Computed properties of BaSrPb2S4O16 (Pm)

This crystal was built from BaPbS2O8 (Pmc21) by replacing 50% of the Ba by Sr in an ordered pattern.

Method
VASP relaxed the cell in PBE, with PBE PAW potentials (O, S, Sr_sv, Ba_sv_GW, Pb_d), a 520 eV cutoff, Gaussian smearing of 0.02 eV. That geometry also served for the hybrid HSE06@PBE (GPAW).

Computing times, on virtual CPUs of a shared server
Method | k-points | One run
PBE (VASP) | 4×3×3 | not given
mBJ (VASP) | 4×3×3 | not given
HSE06@PBE (GPAW) | 2×2×2 | 4.7 min on 6 CPUs
One run is the wall time to compute the 24-atom cell from scratch, at fixed geometry with those k-points, plus any analysis of its bands, orbitals and charges, which differs between methods.

Spin-orbit coupling is left out of the properties listed below, though the crystal holds Pb. The formation energy's elemental references include the S8 molecule.

Properties
Property | Method and value
Band gap (eV) | PBE gives 4.31, HSE06@PBE gives 5.82
Formation energy (eV/atom) | PBE gives −1.853
Volume per atom (Å³) | PBE gives 14.15
Harmonic-mean electron mass (m_e) | PBE gives 1.166

In PBE the gap is indirect; the valence edge is mainly O p; the conduction edge is mainly Pb p.

Stability
At 0 K, the machine-learned potential MACE-MPA-0 finds it unstable, with imaginary vibration at the zone centre (down to 35i cm⁻¹).

Structure
The crystal is monoclinic (Pm). Its primitive cell in POSCAR format:
BaSrPb2S4O16
1.0
5.5241 0 0
0 7.1241 -0.0521
0 -0.0636 8.628
O S Sr Ba Pb
16 4 1 1 2
Direct
0.7209 0.9444 0.9197
0.2802 0.0587 0.4135
0.2211 0.5499 0.0877
0.7788 0.4477 0.5642
0.7789 0.5499 0.0877
0.2212 0.4477 0.5642
0.2791 0.9444 0.9197
0.7198 0.0587 0.4135
0.5 0.2048 0.8074
0.5 0.7858 0.3119
0 0.2868 0.1932
0 0.7021 0.6914
0.5 0.1592 0.0902
0.5 0.8587 0.5919
0 0.3444 0.9101
0 0.6691 0.4066
0.5 0.0689 0.9362
0.5 0.9346 0.4341
0 0.4297 0.068
0 0.5685 0.5546
0.5 0.4051 0.3132
0.5 0.5906 0.8162
0 0.0706 0.7024
0 0.9196 0.2024